Relaxed structures: In2AlSbAs2

Biaxial strain was applied to In2AlSbAs2 in the (0001) plane. Positive strain is tensile. Indices refer to the conventional cell of the ordered crystal (P3m1). The atoms and the rest of the lattice relaxed, so that the only stress is the imposed one.

In2AlSbAs2 (P3m1), +0.8% biaxial strain in the (0001) plane, relaxed in PBEsol (VASP):
{"group": "P3m1", "cell": {"a": 4.345, "c": 10.539}, "sites": [["Al", "1a", 0, 0, 0.7494], ["As", "1a", 0, 0, 0.9824], ["As", "1b", "1/3", "2/3", 0.6871], ["In", "1b", "1/3", "2/3", 0.4367], ["In", "1c", "2/3", "1/3", 0.0639], ["Sb", "1c", "2/3", "1/3", 0.3304]]}

In2AlSbAs2 (P3m1), +1.6% biaxial strain in the (0001) plane, relaxed in PBEsol (VASP):
{"group": "P3m1", "cell": {"a": 4.38, "c": 10.489}, "sites": [["Al", "1a", 0, 0, 0.749], ["As", "1a", 0, 0, 0.9831], ["As", "1b", "1/3", "2/3", 0.6876], ["In", "1b", "1/3", "2/3", 0.4358], ["In", "1c", "2/3", "1/3", 0.0632], ["Sb", "1c", "2/3", "1/3", 0.3312]]}

In2AlSbAs2 (P3m1), +1.6% biaxial strain in the (0001) plane, other dimensions held, relaxed in PBEsol (VASP):
{"group": "P3m1", "cell": {"a": 4.38, "c": 10.589}, "sites": [["Al", "1a", 0, 0, 0.7497], ["As", "1a", 0, 0, 0.9827], ["As", "1b", "1/3", "2/3", 0.6867], ["In", "1b", "1/3", "2/3", 0.4361], ["In", "1c", "2/3", "1/3", 0.0639], ["Sb", "1c", "2/3", "1/3", 0.3309]]}
